Crystal record: CaSc2AlO (P4/mmm)

This crystal was derived from CaY2AlO (P4/mmm) by replacing Y by Sc.

Method
Structure relaxed by r2SCAN in our DFT code. Relaxed separately: the hybrid HSE06 (our DFT code).

Computing times, on virtual CPUs of a shared AMD EPYC server
Method | k-points | One run
r2SCAN (our DFT code) | 8×8×8 | 30 s on 1 CPU
LAK (VASP) | 8×8×8 | not given
SCAN+rVV10 (VASP) | 8×8×8 | not given
HSE06 (our DFT code) | 7×7×7 | 36 s on 2 CPUs
HSE12s (our DFT code) | 7×7×7 | 38 s on 2 CPUs
One run is the wall time to compute the 5-atom cell from scratch, at fixed geometry with those k-points, plus any analysis of its bands, orbitals and charges, which differs between methods.

The plasma energy is the unscreened one, from the bands' slopes on the Fermi surface, which was sampled on a fine grid of its own, and not on the k-mesh. It is not the plasmon's energy, which is shifted by transitions between bands. Among metals that have been measured, Drude fits to optical data mostly come within 10% of such values for simple and noble metals. They are up to about 40% lower for transition metals and their compounds, and lower still for strongly correlated ones. The mean over directions is a root mean square. The resistivity is only the part that phonons cause in a perfect, ordered crystal, by the Boltzmann equation with harmonic phonons and no thermal expansion. In tests, half of 74 compounds measured 1.1 to 2 times r2SCAN's value, or 1.2 to 2.1 times PBEsol's, in part from their defects. A quarter measured more, carbides often several times as much, and a few about a third less than was computed. Oxides are less sure: in IrO₂, both functionals give only about a quarter of a clean crystal's value. The mean over directions is the inverse of the mean conductivity, and is near a polycrystal's value. HSE06 tends to make a metal's bands too wide and its moments too large, so a GGA is often nearer to measurement.

Structure
data_CaSc2AlO
_symmetry_space_group_name_H-M 'P4/mmm'
_symmetry_Int_Tables_number 123
_cell_length_a 4.442
_cell_length_b 4.442
_cell_length_c 4.638
_cell_angle_alpha 90
_cell_angle_beta 90
_cell_angle_gamma 90
loop_
_atom_site_label
_atom_site_fract_x
_atom_site_fract_y
_atom_site_fract_z
O1 0 0 0.5
Al1 0.5 0.5 0
Ca1 0 0 0
Sc1 0 0.5 0.5

Stability
At 0 K, r2SCAN finds no imaginary vibration in a supercell of 135 atoms, though the machine-learned potential SevenNet-0 finds it unstable, with imaginary vibration in a supercell of 40 atoms (down to 45i cm⁻¹).

Properties
Method | Formation energy (eV/atom) | Volume per atom (Å³) | Resistivity from phonons at 300 K (mean over directions), in μΩ cm | Drude plasma energy (mean over directions), in eV
r2SCAN | −1.459 | 18.30 | 32.4 | 2.91
HSE06 | −1.356 | 18.30 | n/a | n/a

It has no band gap in r2SCAN, and the states at the Fermi level are mainly Sc d. It has none in HSE06 or HSE12s either.